TaW3 (Cmmm)

The starting structure is that of W (Im-3m), with 1/4 of the W replaced by Ta in one ordered arrangement.

We optimised the atoms and lattice with plane-wave PBEsol in Quantum ESPRESSO, keeping the symmetry. For comparison we relaxed it with the machine-learned potential PET-OMat-S.

Computing times, on virtual CPUs of a shared server
Method | k-points | One run
PBEsol (Quantum ESPRESSO) | 14×14×4 | 53 s on 8 CPUs
PET-OMat-S | n/a | under 1 s on 1 CPU
One run is the wall time to compute the 4-atom cell from scratch, at fixed geometry with those k-points, plus any analysis of its bands, orbitals and charges, which differs between methods.

The density of states is a broadened average over interpolated bands, and can be 20% or more from the value at the Fermi level itself. The Fermi velocity is from interpolated bands, which at times puts it 10 to 20% too low.

data_TaW3
_symmetry_space_group_name_H-M 'Cmmm'
_symmetry_Int_Tables_number 65
_cell_length_a 3.176
_cell_length_b 4.505
_cell_length_c 8.982
_cell_angle_alpha 90
_cell_angle_beta 90
_cell_angle_gamma 90
loop_
_atom_site_label
_atom_site_fract_x
_atom_site_fract_y
_atom_site_fract_z
Ta1 0 0.5 0.5
W1 0 0 0.2452
W2 0 0.5 0

Property | Method and value
Formation energy (eV/atom) | PBEsol gives −0.063, PET-OMat-S gives −0.055
Volume per atom (Å³) | PBEsol gives 16.06, PET-OMat-S gives 16.60
Bulk modulus (GPa) | PET-OMat-S gives 267
Density of states at E_F (states/eV per atom) | PBEsol gives 0.37
Shear modulus (GPa) | PET-OMat-S gives 109
Debye temperature from elasticity (K) | PET-OMat-S gives 318
Highest phonon at Γ (cm⁻¹) | PET-OMat-S gives 206
Mean Fermi velocity (10⁵ m/s) | PBEsol gives 7.5

It has no band gap in PBEsol, and the states at the Fermi level are mainly W d and Ta d.

At 0 K, PBEsol in the program VASP finds no imaginary vibration at the zone centre.